Crystal record: Sr5W5Si6 (Cm)

Sr5W5Si6 was modelled from Sr5Mo5Si6 (Cm; itself made from Sr5Si3 by substitution) by replacing Mo by W.

The geometry is from PBEsol (420 eV cutoff) under symmetry constraints.

Computing times, on virtual CPUs of a shared Intel Xeon (Granite Rapids) server
Method | k-points | One run
PBEsol | 5×5×6 | 1.8 min on 2 CPUs
r2SCAN | 5×5×6 | 6.4 min on 2 CPUs
HSE06 | 3×3×4 | 4.2 min on 8 CPUs
One run is the wall time to compute the 16-atom cell from scratch, at fixed geometry with those k-points, plus any analysis of its bands, orbitals and charges, which differs between methods.

A machine-learned potential finds that this structure, once disturbed, distorts and gains at least 66 meV per atom.

The crystal is monoclinic, Cm (No. 8), with a = 10.616 Å, b = 13.099 Å, c = 7.360 Å, β = 133.9°. Its sites are Si 2a (0.9173, 0, 0.565), 2a (0.3736, 0, 0.231), 2a (0.6153, 0, 0.731), 2a (0.1257, 0, 0.535), 4b (0.0445, 0.3001, 0.044); Sr 4b (0.3232, 0.1628, 0.491), 4b (0.1908, 0.1827, 0.850), 2a (0.9882, 0, 0.013); W 4b (0.2912, 0.4079, 0.175), 4b (0.1505, 0.4072, 0.416), 2a (0.4794, 0, 0.974).

Property | PBEsol
Formation energy (eV/atom) | 0.202
Volume per atom (Å³) | 23.05

It has no band gap in PBEsol. The machine-learned potential SevenNet-l3i5 has no result, as it relaxes the parent to another structure.

In PBEsol it is unstable against its elements.